Relaxed structures from a DFT study of Zn on Hf's site in HfS2 (P-3m1)

They can include metastable forms and reference structures, such as a clean host or a free molecule. Learned potentials proposed many of the starting structures, and made any amorphous part.

A periodic cell (35 Hf, 72 S and 1 Zn atoms), relaxed in r2SCAN+rVV10:
108
Lattice="10.8913 -6.2881 -5.8801 0 12.5762 -5.8801 10.8913 6.2881 5.8801" pbc="T T T"
Zn 11.53 6.644 -11.138
S 3.672 10.507 -7.354
S 18.046 10.529 -7.389
S 10.821 -2.166 -7.264
S 9.078 1.042 -7.347
S 12.696 1.055 -7.35
S 7.259 4.201 -7.343
S 10.887 4.206 -7.343
S 14.533 4.205 -7.308
S 5.446 7.338 -7.324
S 9.074 7.338 -7.33
S 12.708 7.34 -7.312
S 16.329 7.33 -7.319
S 7.266 10.479 -7.329
S 10.884 10.493 -7.308
S 14.483 10.496 -7.315
Hf 12.711 -3.146 -5.853
Hf 10.909 0.008 -5.913
Hf 9.073 3.143 -5.914
Hf 12.709 3.156 -5.907
Hf 16.34 3.158 -5.871
Hf 3.625 6.324 -5.876
Hf 7.254 6.296 -5.893
Hf 10.879 6.292 -5.889
Hf 14.518 6.294 -5.869
Hf 18.154 6.322 -5.853
Hf 5.436 9.435 -5.883
Hf 9.066 9.437 -5.89
Hf 12.693 9.426 -5.884
Hf 16.337 9.413 -5.912
Hf 9.087 -3.113 -5.68
S 20.188 11.979 -5.132
S 18.241 8.491 -4.553
S 12.721 -0.977 -4.465
S 7.264 2.089 -4.484
S 10.884 2.098 -4.481
S 14.512 2.116 -4.466
S 5.456 5.23 -4.459
S 9.072 5.23 -4.467
S 12.693 5.236 -4.458
S 3.62 8.39 -4.484
S 7.264 8.382 -4.456
S 10.881 8.382 -4.453
S 14.518 8.394 -4.451
S 5.49 11.526 -4.454
S 9.073 11.534 -4.457
S 9.065 -0.996 -4.415
S 16.344 5.265 -4.435
S 12.678 11.535 -4.438
S 16.28 11.516 -4.434
S 2.016 11.392 -4.345
S 10.951 -3.954 -4.234
S 10.975 16.621 -1.643
S 9.077 1.064 -1.457
S 12.681 1.068 -1.457
S 16.246 1.113 -1.492
S 7.254 4.213 -1.452
S 10.88 4.221 -1.45
S 16.333 7.338 -1.461
S 9.065 13.551 -1.528
S 12.725 13.577 -1.459
S 5.458 1.062 -1.445
S 18.204 4.127 -1.388
S 3.622 4.21 -1.437
S 14.506 4.216 -1.448
S 5.456 7.374 -1.445
S 9.073 7.368 -1.438
S 12.691 7.366 -1.439
S 7.262 10.506 -1.416
S 10.887 10.494 -1.427
S 14.512 10.478 -1.433
S 1.811 1.063 -1.347
S 20.112 0.673 -0.996
Hf 9.155 15.722 -0.353
Hf 18.146 6.301 -0.051
Hf 12.663 15.77 -0.134
Hf 3.623 -0.003 -0.004
Hf 7.238 0.003 -0.024
Hf 10.837 0.013 -0.012
Hf 14.394 0.007 -0.006
Hf 17.853 0.041 -0.048
Hf 5.443 3.155 -0.013
Hf 9.065 3.162 -0.023
Hf 12.681 3.174 -0.012
Hf 16.303 3.202 0.016
Hf 3.631 6.296 -0.028
Hf 7.256 6.304 -0.017
Hf 10.875 6.311 -0.004
Hf 14.503 6.315 -0.02
Hf 9.071 9.459 0.007
Hf 12.704 9.451 0.011
Hf 16.327 9.453 -0.024
Hf 10.906 12.598 -0.009
S 10.81 14.782 1.316
S 3.66 2.108 1.445
S 7.263 2.109 1.411
S 10.875 2.111 1.408
S 14.481 2.11 1.419
S 5.443 5.262 1.412
S 9.068 5.254 1.419
S 12.701 5.261 1.416
S 16.33 5.276 1.417
S 7.265 8.392 1.444
S 10.883 8.396 1.445
S 14.524 8.395 1.427
S 9.084 11.564 1.436
S 12.691 11.555 1.439
S 18.053 2.083 1.457

A periodic cell (35 Hf, 72 S and 1 Zn atoms), relaxed in r2SCAN+rVV10:
108
Lattice="10.8913 -6.2881 -5.8801 0 12.5762 -5.8801 10.8913 6.2881 5.8801" pbc="T T T"
Zn 11.511 6.638 -11.328
S 12.704 1.041 -7.353
S 3.682 10.499 -7.358
S 18.05 10.512 -7.381
S 10.829 -2.176 -7.254
S 9.084 1.034 -7.347
S 7.268 4.196 -7.347
S 10.897 4.198 -7.348
S 14.545 4.198 -7.318
S 5.454 7.329 -7.327
S 9.079 7.329 -7.331
S 12.715 7.33 -7.313
S 16.338 7.316 -7.318
S 7.274 10.475 -7.329
S 10.884 10.483 -7.311
S 14.485 10.487 -7.317
Hf 12.732 -3.148 -5.851
Hf 10.917 0.005 -5.917
Hf 9.083 3.139 -5.915
Hf 12.722 3.146 -5.914
Hf 3.633 6.318 -5.877
Hf 7.261 6.289 -5.892
Hf 10.885 6.283 -5.893
Hf 14.522 6.281 -5.873
Hf 18.163 6.303 -5.851
Hf 5.442 9.429 -5.885
Hf 9.068 9.425 -5.89
Hf 12.692 9.417 -5.885
Hf 16.334 9.395 -5.914
Hf 9.117 -3.122 -5.646
S 20.146 11.916 -5.018
S 12.724 -0.989 -4.463
S 7.275 2.083 -4.486
S 10.895 2.092 -4.483
S 14.52 2.106 -4.465
S 5.464 5.225 -4.46
S 9.079 5.223 -4.466
S 12.698 5.223 -4.46
S 3.627 8.387 -4.484
S 7.268 8.373 -4.454
S 10.882 8.371 -4.452
S 14.516 8.381 -4.452
S 18.235 8.468 -4.544
S 5.497 11.518 -4.456
S 9.08 11.519 -4.454
S 9.082 -1.001 -4.4
S 16.349 5.25 -4.437
S 1.98 11.431 -4.391
S 12.69 11.526 -4.44
S 16.276 11.5 -4.425
S 10.988 -4 -4.251
S 10.962 16.624 -1.623
S 5.489 1.065 -1.453
S 9.087 1.058 -1.454
S 12.686 1.055 -1.46
S 16.265 1.094 -1.49
S 7.274 4.21 -1.455
S 10.889 4.212 -1.451
S 16.351 7.327 -1.459
S 9.07 13.541 -1.516
S 12.731 13.572 -1.457
S 1.885 1.1 -1.416
S 18.229 4.113 -1.372
S 3.644 4.211 -1.44
S 14.517 4.203 -1.445
S 5.464 7.362 -1.447
S 9.082 7.357 -1.441
S 12.702 7.355 -1.44
S 7.27 10.492 -1.417
S 10.895 10.481 -1.428
S 14.518 10.474 -1.435
S 20.166 0.607 -0.908
Hf 9.152 15.71 -0.328
Hf 12.67 15.769 -0.128
Hf 3.642 -0.003 -0.018
Hf 7.248 -0.004 -0.02
Hf 10.845 0 -0.009
Hf 14.402 -0.001 -0.013
Hf 17.864 0.009 -0.027
Hf 5.462 3.152 -0.019
Hf 9.076 3.155 -0.019
Hf 12.689 3.161 -0.012
Hf 16.32 3.186 0.015
Hf 3.642 6.287 -0.028
Hf 7.265 6.298 -0.016
Hf 10.886 6.303 -0.006
Hf 14.515 6.306 -0.02
Hf 18.158 6.29 -0.047
Hf 5.456 9.432 0.006
Hf 9.083 9.446 0.006
Hf 12.714 9.442 0.009
Hf 16.337 9.446 -0.026
Hf 10.917 12.587 -0.008
S 10.824 14.76 1.326
S 3.678 2.102 1.44
S 7.275 2.101 1.415
S 10.883 2.097 1.41
S 14.491 2.095 1.415
S 5.454 5.255 1.416
S 9.077 5.251 1.422
S 12.712 5.25 1.414
S 16.344 5.265 1.416
S 7.274 8.384 1.446
S 10.895 8.385 1.446
S 14.538 8.389 1.424
S 12.705 11.543 1.441
S 9.093 11.55 1.437
S 18.065 2.072 1.461

A periodic cell (35 Hf, 72 S and 1 Zn atoms), relaxed in r2SCAN+rVV10:
108
Lattice="10.8913 -6.2881 -5.8801 0 12.5762 -5.8801 10.8913 6.2881 5.8801" pbc="T T T"
S 10.98 -1.995 -7.364
S 9.069 1.086 -7.309
S 12.743 1.101 -7.301
S 7.261 4.204 -7.301
S 10.892 4.215 -7.303
S 14.538 4.219 -7.304
S 16.34 7.348 -7.307
S 5.447 7.376 -7.324
S 9.081 7.36 -7.327
S 12.71 7.363 -7.313
S 7.244 10.506 -7.319
S 10.894 10.493 -7.328
S 14.52 10.503 -7.306
S 18.146 10.455 -7.329
S 3.601 10.608 -7.224
Hf 10.874 0.057 -5.904
Hf 14.606 0.144 -5.872
Hf 5.45 3.165 -5.856
Hf 9.08 3.179 -5.862
Hf 12.712 3.194 -5.879
Hf 16.377 3.211 -5.875
Hf 3.623 6.321 -5.886
Hf 7.259 6.31 -5.889
Hf 10.895 6.322 -5.88
Hf 14.53 6.315 -5.877
Hf 18.168 6.31 -5.873
Hf 5.431 9.443 -5.881
Hf 19.964 9.425 -5.87
Hf 9.069 9.457 -5.889
Hf 12.712 9.457 -5.873
Hf 16.338 9.451 -5.867
Hf 14.55 12.586 -5.862
Hf 7.282 0.012 -5.846
Hf 1.793 9.491 -5.805
Hf 3.619 12.552 -5.595
S 11.197 -4.51 -4.993
S 9.127 -1.144 -4.526
S 7.26 8.411 -4.456
S 9.068 11.55 -4.463
S 16.338 11.547 -4.453
S 12.728 -0.93 -4.41
S 7.281 2.097 -4.426
S 10.902 2.129 -4.443
S 14.541 2.148 -4.425
S 5.463 5.26 -4.447
S 9.074 5.278 -4.444
S 12.707 5.277 -4.44
S 16.333 5.257 -4.432
S 3.663 8.372 -4.439
S 10.883 8.412 -4.448
S 14.513 8.4 -4.438
S 18.122 8.357 -4.435
S 19.842 11.45 -4.391
S 5.496 11.528 -4.371
S 12.695 11.548 -4.443
S 1.828 11.453 -4.331
S 19.887 1.018 -1.549
S 18.129 4.235 -1.499
S 3.727 4.271 -1.466
S 10.883 16.613 -1.484
S 9.069 1.064 -1.443
S 12.713 1.072 -1.421
S 16.309 1.069 -1.43
S 7.287 4.218 -1.428
S 10.926 4.212 -1.426
S 14.547 4.204 -1.411
S 12.737 7.345 -1.42
S 16.36 7.341 -1.404
S 5.483 7.377 -1.443
S 9.107 7.357 -1.43
S 7.28 10.484 -1.437
S 10.91 10.482 -1.43
S 14.545 10.481 -1.423
S 9.07 13.586 -1.432
S 12.72 13.637 -1.413
S 5.342 1.046 -1.347
S 1.405 1.156 -0.901
Hf 19.95 3.121 -0.276
Hf 18.207 0.006 -0.06
Hf 7.259 0.022 -0.025
Hf 10.906 0.013 -0.01
Hf 16.353 3.135 0.013
Hf 5.501 3.157 0.034
Hf 9.104 3.164 -0.008
Hf 12.722 3.153 0.02
Hf 1.986 3.443 -0.004
Hf 7.302 6.316 0.009
Hf 10.917 6.31 0.01
Hf 14.546 6.295 0.022
Hf 9.097 9.453 0.009
Hf 12.725 9.452 0.005
Hf 10.907 12.589 -0.001
Zn 10.571 18.37 -0.03
S 7.298 2.107 1.437
S 10.902 2.101 1.432
S 18.283 2.132 1.356
S 16.371 5.236 1.449
S 5.474 5.296 1.434
S 9.097 5.251 1.433
S 7.276 8.41 1.435
S 10.914 8.4 1.445
S 9.088 11.534 1.442
S 12.726 11.538 1.439
S 14.556 2.117 1.455
S 3.671 2.224 1.49
S 12.723 5.255 1.456
S 14.531 8.392 1.461
S 10.874 14.653 1.463

A periodic cell (17 Hf, 36 S and 1 Zn atoms), relaxed in r2SCAN+rVV10:
54
Lattice="10.8913 0 0 5.4457 9.4321 0 0 0 11.7602" pbc="T T T"
Hf 7.304 6.256 0.009
Hf 5.442 3.212 0.051
Hf 12.81 9.334 0.07
Zn 5.453 8.985 0.404
Hf 9.066 9.294 0.387
S 10.978 1.801 0.938
S 9.104 5.056 1.348
S 7.254 2.081 1.36
S 12.741 5.159 1.382
S 5.424 5.266 1.442
S 3.638 2.143 1.503
S 10.983 8.302 1.501
S 14.422 8.31 1.535
S 7.325 8.216 1.636
S 1.805 1.08 4.394
S 5.46 1.081 4.397
S 9.094 1.083 4.407
S 10.887 4.241 4.402
S 3.629 4.26 4.386
S 7.29 4.253 4.398
S 5.449 7.374 4.428
S 9.091 7.357 4.435
S 12.712 7.365 4.432
Hf 3.632 0.043 5.823
Hf 7.273 0.039 5.845
Hf 5.458 3.205 5.79
Hf 9.085 3.177 5.841
Hf 12.708 3.186 5.8
Hf 10.9 0.035 5.855
Hf 7.26 6.332 5.868
Hf 10.903 6.321 5.875
Hf 14.53 6.327 5.861
S 3.645 2.164 7.201
S 7.246 2.15 7.247
S 10.912 2.136 7.276
S 5.45 5.267 7.282
S 9.077 5.27 7.292
S 12.722 5.257 7.283
S 7.277 8.432 7.287
S 10.889 8.437 7.281
S 14.529 8.424 7.285
S 2.785 1.123 10.129
S 8.62 1.051 10.119
S 4.895 1.189 10.186
S 10.944 4.174 10.234
S 7.192 4.216 10.282
S 3.685 4.276 10.292
S 12.68 7.331 10.323
S 9.103 7.36 10.435
S 5.51 7.46 10.392
Hf 9.066 2.989 11.52
Hf 1.886 3.16 11.692
Hf 10.893 6.184 11.746
Hf 3.688 6.343 11.684

A periodic cell (HfS2), relaxed in HSE06:
{"group": "P-3m1", "cell": {"a": 3.63, "c": 5.88}, "sites": [["Hf", "1a", 0, 0, 0], ["S", "2d", "1/3", "2/3", 0.7557]]}

A periodic cell (17 Hf, 36 S and 1 Zn atoms), relaxed in HSE06:
54
Lattice="10.8913 0 0 5.4457 9.4321 0 0 0 11.7602" pbc="T T T"
Hf 5.404 3.179 0.021
Hf 12.682 3.159 0.085
Hf 9.067 3.166 0.228
Zn 0.588 0.341 0.652
S 14.712 8.784 0.782
S 5.339 5.337 1.318
S 12.806 5.376 1.329
S 3.625 2.077 1.452
S 7.137 2.057 1.468
S 9.038 5.262 1.455
S 7.424 8.197 1.539
S 10.861 8.314 1.453
S 10.938 2.328 1.687
S 5.422 1.018 4.443
S 9.052 1.021 4.445
S 7.244 4.161 4.446
S 5.419 7.316 4.448
S 12.68 7.312 4.445
S 1.794 1.026 4.459
S 3.6 4.159 4.454
S 10.869 4.177 4.473
S 9.066 7.306 4.459
Hf 5.425 3.112 5.872
Hf 9.054 3.115 5.886
Hf 12.68 3.117 5.897
Hf 7.243 6.261 5.875
Hf 10.869 6.267 5.901
Hf 14.494 6.261 5.878
Hf 9.055 9.403 5.881
Hf 12.681 9.406 5.876
Hf 16.313 9.412 5.886
S 3.611 2.067 7.312
S 7.24 2.064 7.316
S 10.86 2.067 7.329
S 5.423 5.209 7.293
S 9.049 5.21 7.316
S 12.688 5.215 7.323
S 7.236 8.357 7.304
S 10.873 8.368 7.318
S 14.496 8.36 7.309
S 5.518 7.153 10.111
S 3.584 4.095 10.249
S 12.577 7.355 10.24
S 5.351 1.091 10.277
S 9.075 7.34 10.289
S 1.751 1.066 10.434
S 7.325 4.042 10.373
S 10.805 4.077 10.389
S 9.227 0.613 10.806
Hf 3.671 6.275 11.395
Hf 7.188 6.282 11.599
Hf 6.951 0.019 11.726
Hf 10.877 6.242 11.726
Hf 8.947 9.398 11.754

A periodic cell (17 Hf, 36 S and 1 Zn atoms, charge -1, net moment 1 μB), relaxed in HSE06:
54
Lattice="10.8913 0 0 5.4457 9.4321 0 0 0 11.7602" pbc="T T T"
Zn 0.258 0.044 0.009
Hf 3.542 0 -0.001
Hf 12.657 3.099 0.043
Hf 10.878 6.276 0.017
Hf 9.099 3.115 0.127
S 14.559 8.485 1.267
S 3.631 2.097 1.439
S 5.392 5.26 1.395
S 12.751 5.301 1.399
S 10.88 8.372 1.44
S 7.184 2.087 1.451
S 10.918 2.126 1.496
S 9.049 5.253 1.457
S 7.311 8.344 1.463
S 9.078 1.05 4.442
S 1.819 1.053 4.448
S 5.451 1.054 4.444
S 3.636 4.197 4.444
S 7.261 4.194 4.441
S 10.899 4.197 4.443
S 5.446 7.34 4.438
S 9.082 7.341 4.44
S 12.717 7.343 4.432
Hf 0.003 0.002 5.878
Hf 3.635 0.003 5.876
Hf 7.263 0.002 5.878
Hf 1.821 3.149 5.878
Hf 5.448 3.147 5.879
Hf 9.081 3.149 5.871
Hf 3.634 6.292 5.878
Hf 7.265 6.294 5.871
Hf 10.896 6.295 5.87
S 3.634 2.097 7.309
S 7.268 2.097 7.312
S 10.892 2.099 7.31
S 5.451 5.247 7.308
S 9.083 5.246 7.303
S 12.707 5.247 7.309
S 7.265 8.386 7.307
S 10.896 8.384 7.309
S 14.524 8.386 7.312
S 1.87 1.099 10.29
S 5.41 1.063 10.299
S 3.598 4.174 10.296
S 9.069 7.331 10.318
S 12.629 7.332 10.276
S 5.463 7.352 10.313
S 7.3 4.152 10.353
S 10.848 4.159 10.36
S 9.135 0.936 10.509
Hf 3.646 6.298 11.607
Hf 7.16 0.009 11.723
Hf 5.432 3.164 11.732
Hf 7.218 6.325 11.731

A periodic cell (17 Hf, 36 S and 1 Zn atoms, charge -2), relaxed in HSE06:
54
Lattice="10.8913 0 0 5.4457 9.4321 0 0 0 11.7602" pbc="T T T"
Zn 0.004 0.006 0.022
Hf 3.67 6.348 0.006
Hf 12.78 9.427 0.005
Hf 10.895 6.288 0.06
S 3.647 2.102 1.422
S 7.251 2.106 1.429
S 10.897 2.119 1.436
S 5.454 5.227 1.432
S 9.068 5.231 1.424
S 12.72 5.227 1.424
S 7.284 8.373 1.437
S 10.891 8.4 1.426
S 14.501 8.369 1.45
S 9.076 1.05 4.449
S 3.631 4.192 4.45
S 7.262 4.19 4.449
S 10.893 4.191 4.45
S 5.447 7.338 4.449
S 12.709 7.337 4.448
S 1.816 1.05 4.451
S 5.449 1.051 4.45
S 9.077 7.337 4.451
Hf 3.632 0.002 5.88
Hf 7.264 0 5.88
Hf 10.89 0.001 5.88
Hf 1.816 3.144 5.882
Hf 5.447 3.146 5.884
Hf 9.078 3.144 5.881
Hf 3.633 6.289 5.878
Hf 7.26 6.286 5.879
Hf 10.894 6.287 5.876
S 3.632 2.097 7.311
S 7.261 2.096 7.31
S 10.892 2.097 7.311
S 5.445 5.241 7.311
S 9.078 5.241 7.309
S 12.709 5.241 7.31
S 7.262 8.383 7.307
S 10.893 8.383 7.309
S 14.522 8.382 7.309
S 5.455 1.032 10.336
S 1.844 1.061 10.316
S 9.064 1.057 10.327
S 3.623 4.208 10.333
S 7.278 4.201 10.335
S 10.893 4.211 10.324
S 5.449 7.316 10.328
S 9.096 7.324 10.324
S 12.695 7.326 10.333
Hf 1.787 3.086 11.748
Hf 5.451 3.146 11.701
Hf 9.117 3.083 11.757
Hf 7.234 6.351 11.758
Hf 9.013 9.429 11.752

A periodic cell (17 Hf, 36 S and 1 Zn atoms, charge -1, net moment 1 μB), relaxed in HSE06:
54
Lattice="10.8913 0 0 5.4457 9.4321 0 0 0 11.7602" pbc="T T T"
Hf 9.034 3.232 0.003
Hf 10.901 6.304 0.027
Hf 7.217 6.37 0
Zn 5.582 9.218 0.005
Hf 14.527 6.348 0.061
Hf 12.73 9.422 0.163
S 10.833 1.978 1.229
S 3.582 2.111 1.382
S 5.456 5.231 1.443
S 12.684 5.156 1.397
S 9.082 5.267 1.448
S 7.335 8.37 1.446
S 7.239 2.166 1.473
S 14.496 8.336 1.509
S 10.852 8.391 1.457
S 5.449 1.057 4.449
S 3.633 4.197 4.449
S 10.894 4.192 4.448
S 9.077 7.337 4.449
S 12.71 7.335 4.449
S 1.817 1.055 4.451
S 9.074 1.052 4.453
S 7.258 4.192 4.453
S 5.442 7.334 4.455
Hf 3.634 0.001 5.878
Hf 10.89 0.001 5.879
Hf 5.443 3.149 5.883
Hf 9.077 3.149 5.882
Hf 1.823 3.151 5.883
Hf 7.262 6.291 5.88
Hf 10.893 6.295 5.877
Hf 14.52 6.288 5.885
Hf 12.701 9.429 5.878
S 3.631 2.093 7.31
S 7.262 2.094 7.312
S 10.893 2.099 7.308
S 5.447 5.244 7.312
S 9.081 5.245 7.308
S 12.701 5.245 7.314
S 7.266 8.387 7.305
S 10.891 8.384 7.312
S 14.518 8.388 7.312
S 1.888 1.051 10.244
S 3.652 4.235 10.304
S 7.24 4.201 10.316
S 10.849 4.248 10.293
S 5.429 7.278 10.315
S 9.086 7.323 10.319
S 5.54 1.034 10.364
S 12.72 7.392 10.38
S 9.203 1.049 10.521
Hf 1.822 3.119 11.601
Hf 3.584 0.028 11.694
Hf 5.434 3.149 11.74

A periodic cell (HfS2), relaxed in DD-RSH-CAM:
{"group": "P-3m1", "cell": {"a": 3.63, "c": 5.88}, "sites": [["Hf", "1a", 0, 0, 0], ["S", "2d", "1/3", "2/3", 0.2444]]}

A periodic cell (17 Hf, 36 S and 1 Zn atoms), relaxed in DD-RSH-CAM:
54
Lattice="10.8913 0 0 5.4457 9.4321 0 0 0 11.7602" pbc="T T T"
Hf 5.402 3.182 0.021
Hf 12.686 3.162 0.084
Hf 9.067 3.161 0.232
Zn 0.578 0.329 0.656
S 14.696 8.778 0.791
S 5.336 5.343 1.316
S 12.809 5.38 1.329
S 3.626 2.077 1.456
S 7.133 2.055 1.471
S 9.039 5.261 1.458
S 7.442 8.187 1.544
S 10.861 8.312 1.455
S 10.941 2.338 1.692
S 5.422 1.018 4.439
S 9.052 1.021 4.442
S 7.244 4.16 4.443
S 5.419 7.316 4.444
S 12.679 7.312 4.443
S 1.793 1.026 4.455
S 3.599 4.16 4.452
S 10.87 4.176 4.472
S 9.066 7.306 4.457
Hf 5.424 3.112 5.872
Hf 9.054 3.115 5.886
Hf 12.681 3.116 5.898
Hf 7.242 6.261 5.874
Hf 10.869 6.267 5.902
Hf 14.495 6.262 5.877
Hf 9.055 9.404 5.88
Hf 12.681 9.406 5.875
Hf 16.313 9.411 5.887
S 3.612 2.067 7.316
S 7.239 2.065 7.319
S 10.861 2.067 7.332
S 5.423 5.21 7.298
S 9.048 5.21 7.319
S 12.689 5.216 7.326
S 7.237 8.357 7.308
S 10.873 8.369 7.321
S 14.496 8.361 7.312
S 5.521 7.161 10.108
S 3.584 4.096 10.242
S 12.571 7.356 10.231
S 5.35 1.096 10.27
S 9.077 7.341 10.283
S 1.755 1.069 10.432
S 7.327 4.04 10.371
S 10.804 4.074 10.388
S 9.231 0.601 10.817
Hf 3.668 6.28 11.388
Hf 7.191 6.282 11.598
Hf 6.946 0.019 11.723
Hf 10.875 6.24 11.725
Hf 8.951 9.4 11.75

A periodic cell (17 Hf, 36 S and 1 Zn atoms, charge -1, net moment 1 μB), relaxed in DD-RSH-CAM:
54
Lattice="10.8913 0 0 5.4457 9.4321 0 0 0 11.7602" pbc="T T T"
Zn 0.252 0.04 0.012
Hf 12.661 3.1 0.033
Hf 10.876 6.272 0.016
Hf 9.097 3.109 0.122
S 14.54 8.476 1.287
S 3.63 2.098 1.439
S 5.391 5.262 1.402
S 12.749 5.298 1.401
S 10.88 8.371 1.441
S 7.183 2.088 1.454
S 10.922 2.127 1.495
S 9.05 5.248 1.459
S 7.328 8.34 1.472
S 9.077 1.05 4.44
S 1.82 1.053 4.446
S 5.451 1.053 4.441
S 3.636 4.197 4.441
S 7.261 4.195 4.438
S 10.9 4.197 4.44
S 5.446 7.339 4.436
S 9.082 7.341 4.437
S 12.716 7.342 4.429
Hf 0.003 0.001 5.877
Hf 3.636 0.002 5.875
Hf 7.263 0.001 5.878
Hf 1.822 3.15 5.878
Hf 5.448 3.148 5.878
Hf 9.082 3.15 5.87
Hf 3.634 6.292 5.878
Hf 7.267 6.294 5.871
Hf 10.895 6.295 5.87
S 3.635 2.097 7.311
S 7.269 2.097 7.313
S 10.892 2.1 7.312
S 5.452 5.247 7.31
S 9.083 5.247 7.306
S 12.707 5.248 7.312
S 7.266 8.386 7.31
S 10.896 8.384 7.313
S 14.524 8.386 7.315
S 1.881 1.104 10.282
S 5.416 1.065 10.297
S 3.6 4.181 10.293
S 9.066 7.33 10.316
S 12.628 7.331 10.276
S 5.465 7.35 10.311
S 7.298 4.153 10.351
S 10.845 4.157 10.353
S 9.122 0.94 10.495
Hf 3.644 6.304 11.615
Hf 7.16 0.008 11.726
Hf 5.433 3.168 11.733
Hf 7.218 6.326 11.737
Hf 3.545 0.002 11.756

A periodic cell (17 Hf, 36 S and 1 Zn atoms, charge -2), relaxed in DD-RSH-CAM:
54
Lattice="10.8913 0 0 5.4457 9.4321 0 0 0 11.7602" pbc="T T T"
Hf 7.323 0.003 0.004
Zn 10.894 0.007 0.021
Hf 3.674 6.338 0.006
Hf 10.902 6.288 0.064
S 3.649 2.109 1.429
S 7.251 2.11 1.435
S 10.897 2.13 1.434
S 5.451 5.214 1.436
S 9.069 5.234 1.424
S 12.725 5.225 1.429
S 7.296 8.37 1.431
S 10.889 8.399 1.43
S 14.487 8.365 1.443
S 1.816 1.05 4.448
S 9.08 1.048 4.45
S 3.631 4.192 4.45
S 10.892 4.191 4.447
S 5.447 7.337 4.447
S 9.078 7.337 4.444
S 12.706 7.338 4.447
S 5.444 1.047 4.451
S 7.263 4.195 4.451
Hf 7.264 0.001 5.88
Hf 1.814 3.143 5.882
Hf 5.447 3.144 5.885
Hf 9.079 3.143 5.881
Hf 3.632 6.291 5.877
Hf 7.263 6.294 5.879
Hf 10.891 6.288 5.874
Hf 5.449 9.431 5.88
Hf 9.072 9.43 5.88
S 3.631 2.093 7.312
S 7.263 2.096 7.313
S 10.892 2.094 7.313
S 5.448 5.244 7.309
S 9.076 5.241 7.311
S 12.707 5.242 7.309
S 7.261 8.385 7.315
S 10.892 8.383 7.309
S 14.524 8.384 7.311
S 5.454 1.036 10.323
S 1.851 1.066 10.313
S 9.053 1.061 10.326
S 3.628 4.202 10.329
S 7.274 4.195 10.331
S 10.893 4.211 10.327
S 5.446 7.307 10.324
S 9.095 7.326 10.333
S 12.702 7.329 10.337
Hf 1.792 3.088 11.749
Hf 5.452 3.138 11.7
Hf 3.575 0.008 11.753
Hf 9.113 3.086 11.758
Hf 7.228 6.343 11.758

A periodic cell (17 Hf, 36 S and 1 Zn atoms, charge -1, net moment 1 μB), relaxed in DD-RSH-CAM:
54
Lattice="10.8913 0 0 5.4457 9.4321 0 0 0 11.7602" pbc="T T T"
Hf 9.027 3.242 0.003
Hf 10.905 6.307 0.028
Hf 7.218 6.369 0
Zn 5.586 9.212 0.005
Hf 14.529 6.347 0.056
Hf 12.733 9.425 0.166
S 10.825 1.988 1.231
S 3.577 2.111 1.386
S 5.454 5.229 1.446
S 12.686 5.154 1.399
S 7.236 2.17 1.478
S 9.084 5.271 1.454
S 14.501 8.336 1.512
S 7.351 8.359 1.458
S 10.856 8.393 1.463
S 1.816 1.055 4.446
S 5.449 1.057 4.444
S 9.074 1.051 4.447
S 3.633 4.197 4.446
S 7.257 4.191 4.449
S 10.894 4.192 4.445
S 9.077 7.337 4.445
S 12.711 7.336 4.445
S 5.441 7.334 4.45
Hf 3.634 0.001 5.877
Hf 10.891 0.001 5.879
Hf 1.823 3.15 5.883
Hf 5.442 3.148 5.883
Hf 9.076 3.148 5.882
Hf 7.261 6.291 5.88
Hf 10.894 6.295 5.877
Hf 14.521 6.288 5.886
Hf 12.701 9.43 5.877
S 3.63 2.093 7.315
S 7.262 2.093 7.317
S 10.893 2.098 7.313
S 5.447 5.243 7.316
S 9.081 5.245 7.312
S 12.702 5.244 7.318
S 7.266 8.388 7.309
S 10.891 8.386 7.316
S 14.519 8.389 7.316
S 1.887 1.047 10.241
S 3.648 4.232 10.298
S 7.235 4.202 10.31
S 10.846 4.251 10.289
S 5.43 7.258 10.303
S 9.089 7.323 10.316
S 5.541 1.031 10.362
S 12.721 7.397 10.376
S 9.197 1.061 10.519
Hf 1.818 3.118 11.599
Hf 3.585 0.025 11.699
Hf 5.43 3.148 11.739
